Monoclinic CoPt4Ni3Si8 from first principles

The starting structure is that of PtSi (Pnma), with 1/8 of the Pt replaced by Co and 3/8 of the Pt replaced by Ni in one ordered arrangement.

Structure relaxed by PBE in the program VASP. Relaxed separately: the machine-learned potential PET-OMat-S.

Computing times, on virtual CPUs of a shared server
Method | k-points | Work | Runs | Total CPU time
PBE (VASP) | 6×9×3 | 5 cells of 16 atoms, relaxed | 29 | 7.6 h
TPSS (VASP) | 6×9×3 | 2 cells of 16 atoms, fixed geometry | 9 | 1.7 h
PET-OMat-S | n/a | 5 cells of 16 atoms, relaxed, some with phonons and elastic constants | 196 | 1.7 min
This crystal was computed as one of a series. A total includes any relaxation, mostly from another method's geometry, and further runs for band edges, spin states, other properties or references, whose cells and meshes can differ.

The density of states is a broadened average over interpolated bands, and can be 20% or more from the value at the Fermi level itself. The properties listed below are for a state with no moment on Co or Ni.

The crystal is monoclinic (Pm). Its primitive cell in POSCAR format:
CoPt4Ni3Si8
1.0
-0.0097 0 -5.3924
0 3.4706 0
11.7272 0 0.0002
Si Co Ni Pt
8 1 3 4
Direct
0.6909 0 0.0507
0.3325 0.5 0.4475
0.1879 0 0.1961
0.8114 0.5 0.2773
0.6702 0 0.5297
0.3019 0.5 0.9699
0.1646 0 0.7239
0.8357 0.5 0.806
0.0026 0 0.9111
0.5034 0 0.337
0.4887 0.5 0.1534
0.9866 0.5 0.0954
0.0037 0 0.3946
0.5032 0 0.856
0.5086 0.5 0.6552
0.0081 0.5 0.5962

Method | Formation energy (eV/atom) | Volume per atom (Å³) | Bulk modulus (GPa) | Density of states within 0.4 eV of E_F (states/eV per atom)
PBE | −0.588 | 13.72 | n/a | 0.27
PET-OMat-S | −0.569 | 13.67 | 171 | n/a

It has no band gap in PBE.

At 0 K, PET-OMat-S finds no imaginary vibration in a supercell of 64 atoms.